Relaxed structures: Ba2AlTaO6

One point defect at a time was put into Ba2AlTaO6: Ba vacancy; O interstitial. The perfect cell has 30 atoms. Its lattice was held, and the atoms relaxed.

A neutral O interstitial in Ba2AlTaO6 (P4/mmm), 30-atom cell, relaxed in LDA (VASP):
31
Lattice="-3.9759 -3.9759 0 0 0 -7.9352 7.9519 -3.9759 0" pbc="T T T"
O -1.951 -3.991 -7.925
O -0.049 -1.965 -7.922
Al 2.016 -1.839 -7.93
O 2.068 -4.511 -7.411
Ba -0.021 -4.011 -6.12
Ba 0.005 -0.061 -6.113
Ba 4.052 -4.066 -6.043
O 1.995 -2.042 -5.982
O 2.009 -6.187 -5.851
O -1.999 -2.021 -5.924
O -2.005 -4.031 -4.048
O 1.988 -4.04 -3.968
Ta -1.988 -2.052 -3.968
O -0.001 -2.074 -4.003
O 3.976 -2.052 -3.968
Ta 1.986 -2.049 -4.001
Ta 1.99 -6.03 -3.934
O 3.977 -6.007 -3.932
O 5.981 -4.049 -3.887
O 1.966 -1.893 -2.084
O 1.98 -6.038 -1.953
O -1.977 -2.084 -2.011
Ba -0.076 -4.014 -1.892
Ba 3.997 -4.069 -1.815
Ba -0.005 -0.067 -1.822
O 1.908 -3.569 -0.524
Al 1.96 -6.241 -0.006
O 4.024 -6.115 -0.013
O 5.926 -4.089 -0.01
Al -1.988 -2.052 0
O 3.976 -2.052 0
